Relaxed structures: Ga3AlSb2As2

Biaxial strain was applied to Ga3AlSb2As2 in the (100) plane. Positive strain is tensile. Indices refer to the conventional cell of the ordered crystal (Pmm2). The atoms and the rest of the lattice relaxed, so that the only stress is the imposed one.

Ga3AlSb2As2 (Pmm2), +1% biaxial strain in the (100) plane, relaxed in r2SCAN (VASP):
{"group": "Pmm2", "cell": {"a": 4.165, "b": 8.458, "c": 11.896}, "sites": [["Al", "1a", 0, 0, 0.4997], ["Al", "1b", 0, 0.5, 0.9999], ["As", "1c", 0.5, 0, 0.6149], ["As", "1d", 0.5, 0.5, 0.6163], ["As", "2g", 0, 0.2495, 0.3853], ["Ga", "1a", 0, 0, 0.9991], ["Ga", "1b", 0, 0.5, 0.4996], ["Ga", "2h", 0.5, 0.2492, 0.7312], ["Ga", "2h", 0.5, 0.2496, 0.2678], ["Sb", "1c", 0.5, 0, 0.1341], ["Sb", "1d", 0.5, 0.5, 0.1359], ["Sb", "2g", 0, 0.2495, 0.866]]}

Ga3AlSb2As2 (Pmm2), +1% biaxial strain in the (100) plane, relaxed in PBEsol (GPAW):
{"group": "Pmm2", "cell": {"a": 4.162, "b": 8.455, "c": 11.877}, "sites": [["Al", "1a", 0, 0, 0.4995], ["Al", "1b", 0, 0.5, 0.9998], ["As", "1c", 0.5, 0, 0.6153], ["As", "1d", 0.5, 0.5, 0.617], ["As", "2g", 0, 0.2494, 0.3849], ["Ga", "1a", 0, 0, 0.999], ["Ga", "1b", 0, 0.5, 0.4996], ["Ga", "2h", 0.5, 0.249, 0.7321], ["Ga", "2h", 0.5, 0.2495, 0.2669], ["Sb", "1c", 0.5, 0, 0.1336], ["Sb", "1d", 0.5, 0.5, 0.1355], ["Sb", "2g", 0, 0.2495, 0.8665]]}

Ga3AlSb2As2 (Pmm2), +2% biaxial strain in the (100) plane, relaxed in r2SCAN (VASP):
{"group": "Pmm2", "cell": {"a": 4.146, "b": 8.541, "c": 12.014}, "sites": [["Al", "1a", 0, 0, 0.4993], ["Al", "1b", 0, 0.5, 0.9994], ["As", "1c", 0.5, 0, 0.6155], ["As", "1d", 0.5, 0.5, 0.6168], ["As", "2g", 0, 0.2494, 0.3855], ["Ga", "1a", 0, 0, 0.9985], ["Ga", "1b", 0, 0.5, 0.4992], ["Ga", "2h", 0.5, 0.2492, 0.7311], ["Ga", "2h", 0.5, 0.2497, 0.2672], ["Sb", "1c", 0.5, 0, 0.1343], ["Sb", "1d", 0.5, 0.5, 0.1362], ["Sb", "2g", 0, 0.2494, 0.8666]]}

Ga3AlSb2As2 (Pmm2), +2% biaxial strain in the (100) plane, relaxed in PBEsol (GPAW):
{"group": "Pmm2", "cell": {"a": 4.14, "b": 8.539, "c": 11.994}, "sites": [["Al", "1a", 0, 0, 0.4989], ["Al", "1b", 0, 0.5, 0.9991], ["As", "1c", 0.5, 0, 0.6159], ["As", "1d", 0.5, 0.5, 0.6176], ["As", "2g", 0, 0.2495, 0.3853], ["Ga", "1a", 0, 0, 0.9983], ["Ga", "1b", 0, 0.5, 0.4992], ["Ga", "2h", 0.5, 0.249, 0.7314], ["Ga", "2h", 0.5, 0.2495, 0.2663], ["Sb", "1c", 0.5, 0, 0.1343], ["Sb", "1d", 0.5, 0.5, 0.136], ["Sb", "2g", 0, 0.2494, 0.8672]]}

Ga3AlSb2As2 (Pmm2), +3% biaxial strain in the (100) plane, relaxed in r2SCAN (VASP):
{"group": "Pmm2", "cell": {"a": 4.129, "b": 8.625, "c": 12.131}, "sites": [["Al", "1a", 0, 0, 0.4991], ["Al", "1b", 0, 0.5, 0.999], ["As", "1c", 0.5, 0, 0.616], ["As", "1d", 0.5, 0.5, 0.6171], ["As", "2g", 0, 0.2492, 0.3856], ["Ga", "1a", 0, 0, 0.998], ["Ga", "1b", 0, 0.5, 0.4988], ["Ga", "2h", 0.5, 0.2492, 0.7311], ["Ga", "2h", 0.5, 0.2496, 0.2667], ["Sb", "1c", 0.5, 0, 0.1345], ["Sb", "1d", 0.5, 0.5, 0.1366], ["Sb", "2g", 0, 0.2495, 0.8671]]}

Ga3AlSb2As2 (Pmm2), +3% biaxial strain in the (100) plane, relaxed in PBEsol (GPAW):
{"group": "Pmm2", "cell": {"a": 4.117, "b": 8.623, "c": 12.112}, "sites": [["Al", "1a", 0, 0, 0.4985], ["Al", "1b", 0, 0.5, 0.9986], ["As", "1c", 0.5, 0, 0.6165], ["As", "1d", 0.5, 0.5, 0.6181], ["As", "2g", 0, 0.2495, 0.3856], ["Ga", "1a", 0, 0, 0.9977], ["Ga", "1b", 0, 0.5, 0.4989], ["Ga", "2h", 0.5, 0.249, 0.7311], ["Ga", "2h", 0.5, 0.2496, 0.2657], ["Sb", "1c", 0.5, 0, 0.1347], ["Sb", "1d", 0.5, 0.5, 0.1364], ["Sb", "2g", 0, 0.2494, 0.8679]]}

Ga3AlSb2As2 (Pmm2), +3% biaxial strain in the (100) plane, other dimensions held, relaxed in r2SCAN (VASP):
{"group": "Pmm2", "cell": {"a": 4.187, "b": 8.625, "c": 12.131}, "sites": [["Al", "1a", 0, 0, 0.4995], ["Al", "1b", 0, 0.5, 0.9995], ["As", "1c", 0.5, 0, 0.6155], ["As", "1d", 0.5, 0.5, 0.6167], ["As", "2g", 0, 0.2492, 0.3853], ["Ga", "1a", 0, 0, 0.9985], ["Ga", "1b", 0, 0.5, 0.4992], ["Ga", "2h", 0.5, 0.2491, 0.7316], ["Ga", "2h", 0.5, 0.2496, 0.2671], ["Sb", "1c", 0.5, 0, 0.1341], ["Sb", "1d", 0.5, 0.5, 0.136], ["Sb", "2g", 0, 0.2495, 0.8666]]}

Ga3AlSb2As2 (Pmm2), +3% biaxial strain in the (100) plane, other dimensions held, relaxed in PBEsol (GPAW):
{"group": "Pmm2", "cell": {"a": 4.186, "b": 8.623, "c": 12.112}, "sites": [["Al", "1a", 0, 0, 0.499], ["Al", "1b", 0, 0.5, 0.9993], ["As", "1c", 0.5, 0, 0.6159], ["As", "1d", 0.5, 0.5, 0.6175], ["As", "2g", 0, 0.2495, 0.3851], ["Ga", "1a", 0, 0, 0.9985], ["Ga", "1b", 0, 0.5, 0.4993], ["Ga", "2h", 0.5, 0.249, 0.7319], ["Ga", "2h", 0.5, 0.2495, 0.2662], ["Sb", "1c", 0.5, 0, 0.1341], ["Sb", "1d", 0.5, 0.5, 0.1357], ["Sb", "2g", 0, 0.2494, 0.8672]]}
